Relaxed structures: BiSBr

In BiSBr, one Bi atom in 8 was replaced by Cd, Sn or Pb. All runs used one cell of 24 atoms, in which the atoms and the lattice relaxed.

Cd substituting for Bi in BiSBr (Pnma), 1 in 8, spin-polarized, relaxed in PBE+D3(BJ) (VASP):
24
Lattice="0 -8.1101 0 8.2628 0 -0.2294 -0.2724 4.055 9.5408" pbc="T T T"
S 6.89 -4.922 0.018
S 6.89 -1.16 0.018
Bi 1.02 -5.062 1.279
Bi 1.02 -1.021 1.279
Br 4.237 -7.096 1.555
Br 4.221 -3.041 1.602
Br 7.96 1.014 2.9
Br 8.042 -3.041 2.965
Bi 5.264 -5.07 3.522
Bi 5.264 -1.012 3.522
S 2.705 -5.118 4.108
S 2.705 -0.965 4.108
S 5.264 -3.041 5.327
S 5.323 1.014 5.461
Bi 2.672 -3.041 5.925
Bi 2.71 1.014 5.995
Br -0.011 -5.083 6.289
Br -0.011 -0.999 6.289
Cd 6.932 1.014 7.684
Br 3.762 -1.057 7.878
Br 3.762 3.085 7.878
Bi 6.925 -3.041 7.969
S 1.145 -3.041 9.056
S 1.196 1.014 9.11

Sn substituting for Bi in BiSBr (Pnma), 1 in 8, spin-polarized, relaxed in PBE+D3(BJ) (VASP):
24
Lattice="0 -8.0852 0 8.2065 0 -0.0191 -0.0227 4.0426 9.6865" pbc="T T T"
S 6.834 -5.005 0.453
S 6.834 -1.059 0.453
Bi 1.144 -5.057 1.282
Bi 1.144 -1.007 1.282
Br 4.025 -7.075 1.623
Br 4.029 -3.032 1.672
Br 8.051 1.011 3.129
Br 8.111 -3.032 3.171
Bi 5.232 -5.06 3.564
Bi 5.232 -1.004 3.564
S 2.713 -5.073 4.306
S 2.713 -0.991 4.306
S 5.434 -3.032 5.371
S 5.462 1.011 5.402
Bi 2.911 -3.032 6.141
Bi 2.948 1.011 6.14
Br 0.049 -5.092 6.508
Br 0.049 -0.972 6.508
Br 4.143 -1.052 8.015
Br 4.143 3.073 8.015
Bi 7.005 -3.032 8.357
Sn 7.233 1.011 8.418
S 1.322 -3.032 9.145
S 1.447 1.011 9.183

Pb substituting for Bi in BiSBr (Pnma), 1 in 8, relaxed in PBE+D3(BJ) (VASP):
24
Lattice="0 -8.1508 0 8.2108 0 -0.0383 -0.0451 4.0754 9.5807" pbc="T T T"
S 6.816 -5.145 0.501
S 6.816 -0.968 0.501
Bi 1.128 -5.083 1.243
Bi 1.128 -1.03 1.243
Br 4.033 -7.132 1.627
Br 4.108 -3.057 1.645
Br 8.12 -3.057 3.117
Br 8.087 1.019 3.145
Bi 5.275 -5.094 3.512
Bi 5.275 -1.019 3.512
S 2.741 -5.115 4.228
S 2.741 -0.998 4.228
S 5.433 -3.057 5.32
S 5.447 1.019 5.367
Bi 2.88 -3.057 6.036
Bi 2.9 1.019 6.075
Br 0.099 -5.07 6.391
Br 0.099 -1.044 6.391
Br 4.09 -1.045 7.939
Br 4.09 3.083 7.939
Pb 6.971 1.019 8.188
Bi 7.015 -3.057 8.256
S 1.327 -3.057 9.034
S 1.371 1.019 9.071
